Relaxed structures: NbSi2

In NbSi2, every Nb atom was replaced by Ti or Hf. Each began in the structure of NbSi2, and the atoms and the lattice relaxed within its symmetry.

NbSi2 (Cmcm), relaxed in LDA (VASP):
{"group": "Cmcm", "cell": {"a": 3.516, "b": 14.097, "c": 3.555}, "sites": [["Nb", "4c", 0, 0.1098, 0.25], ["Si", "4c", 0, 0.2493, 0.75], ["Si", "4c", 0, 0.4424, 0.25]]}

NbSi2 (Cmcm), relaxed in HSEsol (our DFT code):
{"group": "Cmcm", "cell": {"a": 3.509, "b": 14.038, "c": 3.55}, "sites": [["Nb", "4c", 0, 0.1096, 0.25], ["Si", "4c", 0, 0.2491, 0.75], ["Si", "4c", 0, 0.4419, 0.25]]}

NbSi2 (Cmcm), relaxed in AM05 (SIESTA):
{"group": "Cmcm", "cell": {"a": 3.532, "b": 14.006, "c": 3.565}, "sites": [["Nb", "4c", 0, 0.1089, 0.25], ["Si", "4c", 0, 0.2493, 0.75], ["Si", "4c", 0, 0.4415, 0.25]]}

TiSi2 (Cmcm), relaxed in LDA (VASP):
{"group": "Cmcm", "cell": {"a": 3.494, "b": 13.291, "c": 3.538}, "sites": [["Si", "4c", 0, 0.2497, 0.75], ["Si", "4c", 0, 0.4402, 0.25], ["Ti", "4c", 0, 0.1026, 0.25]]}

HfSi2 (Cmcm), relaxed in HSEsol (our DFT code):
{"group": "Cmcm", "cell": {"a": 3.632, "b": 14.44, "c": 3.628}, "sites": [["Hf", "4c", 0, 0.1054, 0.25], ["Si", "4c", 0, 0.25, 0.75], ["Si", "4c", 0, 0.4458, 0.25]]}

HfSi2 (Cmcm), held on the lattice of NbSi2, relaxed in r2SCAN (our DFT code):
{"group": "Cmcm", "cell": {"a": 3.541, "b": 14.26, "c": 3.568}, "sites": [["Hf", "4c", 0, 0.1049, 0.25], ["Si", "4c", 0, 0.2499, 0.75], ["Si", "4c", 0, 0.4461, 0.25]]}

HfSi2 (Cmcm), held on the lattice of NbSi2, relaxed in PBEsol (our DFT code):
{"group": "Cmcm", "cell": {"a": 3.53, "b": 14.076, "c": 3.564}, "sites": [["Hf", "4c", 0, 0.1043, 0.25], ["Si", "4c", 0, 0.2498, 0.75], ["Si", "4c", 0, 0.4444, 0.25]]}

HfSi2 (Cmcm), held on the lattice of NbSi2, relaxed in LDA (VASP):
{"group": "Cmcm", "cell": {"a": 3.516, "b": 14.097, "c": 3.555}, "sites": [["Hf", "4c", 0, 0.1045, 0.75], ["Si", "4c", 0, 0.2497, 0.25], ["Si", "4c", 0, 0.4449, 0.75]]}

HfSi2 (Cmcm), held on the lattice of NbSi2, relaxed in r2SCAN+SOC (our DFT code):
{"group": "Cmcm", "cell": {"a": 3.54, "b": 14.26, "c": 3.568}, "sites": [["Hf", "4c", 0, 0.105, 0.25], ["Si", "4c", 0, 0.2499, 0.75], ["Si", "4c", 0, 0.4461, 0.25]]}

HfSi2 (Cmcm), held on the lattice of NbSi2, relaxed in HSE06 (our DFT code):
{"group": "Cmcm", "cell": {"a": 3.528, "b": 14.148, "c": 3.563}, "sites": [["Hf", "4c", 0, 0.1048, 0.25], ["Si", "4c", 0, 0.2496, 0.75], ["Si", "4c", 0, 0.4453, 0.25]]}

HfSi2 (Cmcm), held on the lattice of NbSi2, relaxed in AM05 (SIESTA):
{"group": "Cmcm", "cell": {"a": 3.533, "b": 14.006, "c": 3.565}, "sites": [["Hf", "4c", 0, 0.104, 0.25], ["Si", "4c", 0, 0.2498, 0.75], ["Si", "4c", 0, 0.4439, 0.25]]}
